Triclinic FeNiMn4O8 from first principles

The starting structure is that of MgFeCr4O8 (F-43m), with Mg replaced by Ni, and Cr replaced by Mn.

VASP relaxed the atoms and the lattice in PBE+U, with PBE PAW potentials (O, Mn_pv, Fe_pv, Ni_pv), a 520 eV cutoff, Gaussian smearing of 0.05 eV, U = 3.9 eV on Mn d, U = 5.3 eV on Fe d, U = 6.2 eV on Ni d and 5×5×5 k-points along the computed cell's own vectors. r2SCAN was run once at that geometry, with no U, from the same starting spins. The spins are collinear and spin–orbit coupling is left out, so no moment has an orbital part. An atom's moment is the part within a sphere round it, so the atoms' moments needn't add up to the cell's. In a test, such moments on V to Ni lay typically 0.2 to 0.4 μB from measured ordered moments. In a test, a search of spin orders like the one below ended with antiparallel spins for three in four known antiferromagnets, and with parallel ones for seven in eight ferromagnets.

Computing times, on virtual CPUs of a shared Intel Xeon server
Method | k-points | Work | Runs | Total CPU time
PBE+U (VASP) | 5×5×5 | 1 cell of 14 atoms, relaxed | 56 | 33 h
r2SCAN (VASP) | 5×5×5 | 1 cell of 14 atoms, fixed geometry | 1 | 68 min
A total includes any relaxation, mostly from another method's geometry, and further runs for band edges, spin states, other properties or references, whose cells and meshes can differ.

The PBE+U formation energy is against the pure elements, each relaxed by the same method but with no U on Mn, Fe or Ni. It includes the fitted corrections of Wang et al. (2021) that the Materials Project uses: −0.687 eV for each O, −1.668 eV for each Mn, −2.256 eV for each Fe and −2.541 eV for each Ni. In a test on known compounds, such values lay typically 0.05 eV per atom from measured enthalpies, and over 0.18 in one case of ten. It doesn't show whether the crystal is stable against other compounds.

The crystal is triclinic (P1). Its 14-atom cell in JSON:
{"lattice_angstrom": [[0.0235, 4.1926, 4.3607], [4.299, 0.0097, 4.3745], [4.3208, 4.2282, -0.0121]], "species": ["O", "O", "O", "O", "O", "O", "O", "O", "Mn", "Mn", "Mn", "Mn", "Fe", "Ni"], "fractional": [[0.1483, 0.601, 0.1445], [0.124, 0.1255, 0.1613], [0.5839, 0.117, 0.1686], [0.0876, 0.1534, 0.6141], [0.5997, 0.1364, 0.6164], [0.6197, 0.6254, 0.5977], [0.1551, 0.631, 0.5904], [0.6525, 0.6072, 0.1232], [0.3708, 0.8776, 0.3769], [0.3714, 0.3721, 0.3772], [0.8749, 0.378, 0.3701], [0.3751, 0.373, 0.8761], [0.7574, 0.7495, 0.7327], [0.9933, 0.9992, 0.0134]]}

Spin moments in μB, in the same order of atoms:
PBE+U: −0.02 −0.07 −0.07 0.01 −0.10 −0.11 −0.12 −0.07 3.90 3.87 3.86 4.52 −4.15 −1.78
r2SCAN: −0.02 −0.06 −0.06 0.01 −0.08 −0.08 −0.10 −0.05 3.79 3.75 3.72 4.32 −3.88 −1.61

Net spin moment of the 14-atom cell: PBE+U gives 10.00 μB, r2SCAN gives 10.00 μB
Formation energy: PBE+U gives −1.809 eV/atom
Volume: PBE+U gives 11.29 Å³ per atom

In PBE+U the state given has antiparallel spins that don't cancel, and a gap at the computed k-points. Its spins started with sizes of 5 μB on Mn, 5 μB on Fe and 3 μB on Ni. The crystal was first relaxed from a start with parallel spins, and two other patterns of signs were then tried at that geometry. The lower lay 269 meV per atom of Fe, Mn or Ni below the first state, so it was relaxed in its turn and was taken further. The first had parallel spins, with a net moment of 25.11 μB for this cell. An order that wasn't tried may lie lower. While the symmetry was kept, the lowest of these states had partly filled d levels and no gap. So it was relaxed again with no symmetry, which lets the d orbitals fill otherwise. That lowered it by 68 meV per atom, and gave the structure and values here. The orders weren't compared again. Any distortions of under 0.02 Å were then averaged out. The crystal started in the space group F-43m and ended in P1. That change may belong to this one state at 0 K, and need not be seen in a sample.